Crystal record: PtNi3Pb4 (R3m)

PtNi3Pb4 was built from PtNi3Ga4 (R3) by replacing Ga by Pb.

Structure relaxed by PBE in the program VASP. Relaxed separately: the machine-learned potential MACE-MPA-0.

Computing times, on virtual CPUs of a shared server
Method | k-points | One run
PBE (VASP) | 8×8×8 | not given
r2SCAN (GPAW) | 8×8×8 | 9.4 min on 8 CPUs
MACE-MPA-0 | n/a | under 1 s on 1 CPU
One run is the wall time to compute the 8-atom cell from scratch, at fixed geometry with those k-points, plus any analysis of its bands, orbitals and charges, which differs between methods.

An atom moved by 1.1 Å as the cell relaxed, so its bonds may not be those that it was built with. The cell's proportions changed by 34% as it relaxed. A machine-learned potential finds that this structure, once disturbed, distorts and gains at least 75 meV per atom. The density of states is a broadened average over interpolated bands, and can be 20% or more from the value at the Fermi level itself. The properties listed below are for a state with no moment on Ni.

The crystal is trigonal (R3m). Its primitive cell in POSCAR format:
PtNi3Pb4
1.0
-4.2163 -2.4343 2.5847
4.2163 -2.4343 2.5847
0 4.8686 2.5847
Ni Pb Pt
3 4 1
Direct
0.2179 0.7034 0.7034
0.7034 0.7034 0.2179
0.7034 0.2179 0.7034
0.7359 0.7359 0.7359
0.8148 0.2293 0.2293
0.2293 0.2293 0.8148
0.2293 0.8148 0.2293
0.3662 0.3662 0.3662

Property | PBE | MACE-MPA-0
Formation energy (eV/atom) | 0.121 | 0.122
Volume per atom (Å³) | 19.90 | 19.88
Density of states at E_F (states/eV per atom) | 0.53 | n/a

It has no band gap in PBE, and the states at the Fermi level are mainly Ni d. Local-orbital PW91 in the program SIESTA disagrees on the formation energy, giving 0.278 eV/atom.

At 0 K, MACE-MPA-0 finds it unstable, with imaginary vibration at the zone centre (down to 61i cm⁻¹). In PBE it is unstable against its elements.